Monoclinic Au2Ga2Se3S from first principles

This crystal was built from AuAlS2 (Pccm) by replacing 75% of the S by Se in an ordered pattern, then replacing Al by Ga.

How was it computed?
Structure relaxed by HSE06+D3 in the program VASP. Also run on that structure: r2SCAN (GPAW). Relaxed separately: r2SCAN+D3(BJ) (our DFT code).

Computing times, on virtual CPUs of a shared AMD EPYC server
Method | k-points | One run
HSE06+D3 (VASP) | 3×2×2 | not given
r2SCAN+D3(BJ) (our DFT code) | 5×4×4 | 81 s on 1 CPU
r2SCAN (GPAW) | 5×4×4 | not given
HLE17 (VASP) | 5×4×4 | not given
DSH (our DFT code) | 3×2×2 | 77 s on 1 CPU
One run is the wall time to compute the 8-atom cell from scratch, at fixed geometry with those k-points, plus any analysis of its bands, orbitals and charges, which differs between methods. One run of DSH (our DFT code) leaves out the run for its permittivity. Semilocal runs correct the energies, forces and stresses of HSE06+D3 (VASP) for a coarse k-mesh, and a single run's time leaves them out.

The formation energy's elemental references include the S8 molecule. HSE06+D3 (VASP): In tests on layered crystals, this functional mostly had a layer's own lattice within 1%, but put the layers 2 to 3% too far apart. The HSE06+D3 k-mesh is coarse, which can put its gap about 0.1 eV off.

Where are the atoms?
The crystal is monoclinic (Pm). Its primitive cell in extended XYZ format, in Å:
8
Lattice="4.7921 0.0592 0 0.0852 6.6944 0 0 0 6.2675" pbc="T T T"
Ga 4.829 3.389 1.581
Ga 4.829 3.389 4.687
Se 1.316 1.989 0
Se 3.509 4.691 0
Se 1.335 4.684 3.134
S 3.656 2.141 3.134
Au 4.833 6.73 0
Au 4.786 0.121 3.134

What does the calculation predict?
Band gap (eV): HSE06+D3 gives 1.67, r2SCAN+D3(BJ) gives 0.83, r2SCAN gives 1.06
Formation energy (eV/atom): r2SCAN+D3(BJ) gives −0.485
Volume per atom (Å³): HSE06+D3 gives 25.13, r2SCAN+D3(BJ) gives 24.17
Harmonic-mean electron mass (m_e): r2SCAN+D3(BJ) gives 0.279
Harmonic-mean hole mass (m_e): r2SCAN+D3(BJ) gives 0.46

In HSE06+D3 the gap is indirect; the valence edge is mainly Au d and Se p. Local-orbital LDA in the program GPAW disagrees on the harmonic-mean electron mass, giving 1.232 m_e. HLE17 in the program VASP disagrees on the harmonic-mean electron mass, giving 0.473 m_e. Local-orbital BLYP+D3 in the program SIESTA has no result, as it relaxes the parent to another structure.

What is known of its stability?
At 0 K, HSE06+D3 finds no imaginary vibration at the zone centre.